Relaxed structures: F

Hydrostatic pressure was applied to F. The atoms and the lattice relaxed at each pressure.

F (Fmmm), relaxed in rVV10 (our DFT code) (doubtful: two programs disagree under rVV10):
{"group": "Fmmm", "cell": {"a": 3.175, "b": 5.218, "c": 6.929}, "sites": [["F", "8i", 0, 0, 0.1037]]}

F (Fmmm), relaxed in r2SCAN+D3(BJ) (our DFT code) (doubtful: two programs disagree under rVV10):
{"group": "Fmmm", "cell": {"a": 3.146, "b": 5.235, "c": 7.073}, "sites": [["F", "8i", 0, 0, 0.0989]]}

F (Fmmm), relaxed in PBEsol+D3 (GPAW):
{"group": "Fmmm", "cell": {"a": 3.307, "b": 5.366, "c": 6.89}, "sites": [["F", "8i", 0, 0, 0.1019]]}

F (Fmmm), relaxed in LDA (SIESTA):
{"group": "Fmmm", "cell": {"a": 2.9, "b": 4.859, "c": 6.507}, "sites": [["F", "8i", 0, 0, 0.1091]]}

F (Fmmm), at 1 GPa, relaxed in HSE06+D3 (VASP) (doubtful: two programs disagree under rVV10):
{"group": "Fmmm", "cell": {"a": 3.138, "b": 5.107, "c": 7.141}, "sites": [["F", "8i", 0, 0, 0.0972]]}

F (Fmmm), at 1 GPa, relaxed in rVV10 (our DFT code) (doubtful: two programs disagree under rVV10):
{"group": "Fmmm", "cell": {"a": 3.054, "b": 5.017, "c": 6.832}, "sites": [["F", "8i", 0, 0, 0.1053]]}

F (Fmmm), at 1 GPa, relaxed in r2SCAN+D3(BJ) (our DFT code) (doubtful: two programs disagree under rVV10):
{"group": "Fmmm", "cell": {"a": 3.024, "b": 5.013, "c": 6.93}, "sites": [["F", "8i", 0, 0, 0.1009]]}

F (Fmmm), at 1 GPa, relaxed in PBEsol+D3 (GPAW):
{"group": "Fmmm", "cell": {"a": 3.106, "b": 5.06, "c": 6.797}, "sites": [["F", "8i", 0, 0, 0.1033]]}

F (Fmmm), at 1 GPa, relaxed in LDA (SIESTA):
{"group": "Fmmm", "cell": {"a": 2.852, "b": 4.765, "c": 6.474}, "sites": [["F", "8i", 0, 0, 0.1097]]}

F (Fmmm), at 2 GPa, relaxed in rVV10 (our DFT code) (doubtful: two programs disagree under rVV10):
{"group": "Fmmm", "cell": {"a": 2.983, "b": 4.902, "c": 6.77}, "sites": [["F", "8i", 0, 0, 0.1062]]}

F (Fmmm), at 2 GPa, relaxed in PBEsol+D3 (GPAW):
{"group": "Fmmm", "cell": {"a": 3.012, "b": 4.915, "c": 6.727}, "sites": [["F", "8i", 0, 0, 0.1045]]}

F (Fmmm), at 2 GPa, relaxed in LDA (SIESTA):
{"group": "Fmmm", "cell": {"a": 2.822, "b": 4.697, "c": 6.444}, "sites": [["F", "8i", 0, 0, 0.1102]]}

F (Fmmm), at 3 GPa, relaxed in HSE06+D3 (VASP) (doubtful: two programs disagree under rVV10):
{"group": "Fmmm", "cell": {"a": 2.976, "b": 4.869, "c": 6.925}, "sites": [["F", "8i", 0, 0, 0.1001]]}

F (Fmmm), at 3 GPa, relaxed in rVV10 (our DFT code) (doubtful: two programs disagree under rVV10):
{"group": "Fmmm", "cell": {"a": 2.934, "b": 4.819, "c": 6.721}, "sites": [["F", "8i", 0, 0, 0.107]]}

F (Fmmm), at 3 GPa, relaxed in r2SCAN+D3(BJ) (our DFT code) (doubtful: two programs disagree under rVV10):
{"group": "Fmmm", "cell": {"a": 2.903, "b": 4.802, "c": 6.785}, "sites": [["F", "8i", 0, 0, 0.1031]]}

F (Fmmm), at 3 GPa, relaxed in PBEsol+D3 (GPAW):
{"group": "Fmmm", "cell": {"a": 2.947, "b": 4.818, "c": 6.673}, "sites": [["F", "8i", 0, 0, 0.1053]]}

F (Fmmm), at 3 GPa, relaxed in LDA (SIESTA):
{"group": "Fmmm", "cell": {"a": 2.789, "b": 4.64, "c": 6.419}, "sites": [["F", "8i", 0, 0, 0.1106]]}
